Relaxed structures: TiPtGe

Biaxial strain was applied to TiPtGe in the (111) plane. Positive strain is tensile. The atoms and the rest of the lattice relaxed, so that the only stress is the imposed one.

TiPtGe (F-43m), -1% biaxial strain in the (111) plane, relaxed in PBEsol:
{"group": "R3m", "cell": {"a": 4.144, "c": 10.336}, "sites": [["Ge", "3a", 0, 0, 0.4985], ["Pt", "3a", 0, 0, 0.2501], ["Ti", "3a", 0, 0, 0.0014]]}

TiPtGe (F-43m), -0.5% biaxial strain in the (111) plane, relaxed in PBEsol:
{"group": "R3m", "cell": {"a": 4.165, "c": 10.294}, "sites": [["Ge", "3a", 0, 0, 0.4992], ["Pt", "3a", 0, 0, 0.2501], ["Ti", "3a", 0, 0, 0.0007]]}

TiPtGe (F-43m), +0.5% biaxial strain in the (111) plane, relaxed in PBEsol:
{"group": "R3m", "cell": {"a": 4.207, "c": 10.214}, "sites": [["Ge", "3a", 0, 0, 0.4993], ["Pt", "3a", 0, 0, 0.75], ["Ti", "3a", 0, 0, 0.0007]]}

TiPtGe (F-43m), +1% biaxial strain in the (111) plane, relaxed in PBEsol:
{"group": "R3m", "cell": {"a": 4.228, "c": 10.175}, "sites": [["Ge", "3a", 0, 0, 0.5015], ["Pt", "3a", 0, 0, 0.2499], ["Ti", "3a", 0, 0, 0.9986]]}

TiPtGe (F-43m), +1% biaxial strain in the (111) plane, other dimensions held, relaxed in PBEsol:
{"group": "R3m", "cell": {"a": 4.228, "c": 10.253}, "sites": [["Ge", "3a", 0, 0, 0.5008], ["Pt", "3a", 0, 0, 0.2499], ["Ti", "3a", 0, 0, 0.9992]]}
